LiMgBi (R-3m)

This crystal was built from AgZnBi (C2/m) by replacing Zn by Mg, then replacing Ag by Li.

Method
The geometry is from PBEsol (our DFT code, 420 eV cutoff) under symmetry constraints. Single-point runs followed with the hybrid HSE06 (VASP). Values from the machine-learned potential PET-OMat-S follow a separate relaxation.

Computing times, on virtual CPUs of a shared AMD EPYC server
Method | k-points | One run
PBEsol (our DFT code) | 9×9×6 | 53 s on 1 CPU
MS-PBEl (VASP) | 9×9×6 | not given
r2SCAN (our DFT code) | 9×9×6 | 47 s on 1 CPU
HSE06 (VASP) | 5×5×3 | not given
PET-OMat-S | n/a | under 1 s on 1 CPU
One run is the wall time to compute the 6-atom cell from scratch, at fixed geometry with those k-points, plus any analysis of its bands, orbitals and charges, which differs between methods.

An atom moved by 1.3 Å as the cell relaxed, so its bonds may not be those that it was built with. The cell's proportions changed by 24% as it relaxed. Spin-orbit coupling is left out of the properties listed below, though the crystal holds Bi.

Structure
The crystal is trigonal (R-3m). Its primitive cell in POSCAR format:
LiMgBi
1.0
4.1203 -2.3858 0.3156
4.1203 2.3858 0.3156
-3.3437 0 7.5828
Mg Li Bi
2 2 2
Direct
0.3751 0.3751 0.1254
0.6249 0.6249 0.8746
0.1253 0.1253 0.376
0.8747 0.8747 0.624
0.2486 0.2486 0.7457
0.7514 0.7514 0.2543

Stability
At 0 K, PBEsol finds no imaginary vibration at the zone centre.

Properties
Property | PBEsol | HSE06 | PET-OMat-S
Band gap (eV) | 0.71 | 1.32 | n/a
Formation energy (eV/atom) | −0.432 | n/a | −0.391
Volume per atom (Å³) | 25.69 | n/a | 26.62
Bulk modulus (GPa) | 31 | n/a | 28
Harmonic-mean electron mass (m_e) | 0.054 | n/a | n/a

In PBEsol the gap is direct; the valence edge is mainly Bi p; the conduction edge is mainly Bi s and Mg s. The hybrid HSE06 in our DFT code has no result, as its relaxation didn't settle in 14 steps.

Experiment
A sample of this composition has been made, with a cell that fits F-43m (quoted by Kandpal et al., 2005).